Computed properties of CdMn5S6 (C2/m)

CdMn5S6 was modelled from CdMn5Te6 (C2/m; itself made from MnTe by substitution) by replacing Te by S.

Method
We optimised the atoms and lattice with plane-wave PBE in GPAW, keeping the symmetry. We then ran LDA (VASP) on the result. For comparison we relaxed it with the machine-learned potential MACE-MPA-0.

Computing times, on virtual CPUs of a shared server
Method | k-points | One run
PBE (GPAW) | 8×8×3 | 5.2 min on 8 CPUs
LDA (VASP) | 8×8×3 | not given
MACE-MPA-0 | n/a | under 1 s on 1 CPU
One run is the wall time to compute the 12-atom cell from scratch, at fixed geometry with those k-points, plus any analysis of its bands, orbitals and charges, which differs between methods.

The formation energy's elemental references include antiferromagnetic fcc Mn and the S8 molecule. Bulk CdMn5S6 was computed with parallel spins. At its relaxed geometry under PBE, one antiparallel start ends about 245 meV per magnetic atom lower, so the moment, gap and stability given are not the ground state's.

Structure
The crystal is monoclinic (C2/m). Its primitive cell in POSCAR format:
CdMn5S6
1.0
0 -3.6631 0
-6.7405 1.8315 0.013
2.3152 0 -8.5563
Mn Cd S
5 1 6
Direct
0.1681 0.3363 0.8266
0.6676 0.3353 0.3398
0.8319 0.6637 0.1734
0.3324 0.6647 0.6602
0.5 0 0.5
0 0 0
0.1996 0.3991 0.1471
0.8004 0.6009 0.8529
0.8607 0.7214 0.4761
0.47 0.9399 0.2103
0.53 0.0601 0.7897
0.1393 0.2786 0.5239

Properties
Property | PBE | MACE-MPA-0 | LDA
Formation energy (eV/atom) | −0.415 | −0.497 | n/a
Spin moment per atom (μB) | 1.87 | n/a | 1.76
Volume per atom (Å³) | 17.60 | 18.15 | n/a
Bulk modulus (GPa) | n/a | 58 | n/a

It has no band gap in PBE, and the states at the Fermi level are mainly Mn d and S p. In Quantum ESPRESSO, PBE gives a formation energy of −0.465 eV/atom.

Stability
At 0 K, MACE-MPA-0 finds no imaginary vibration in a supercell of 24 atoms.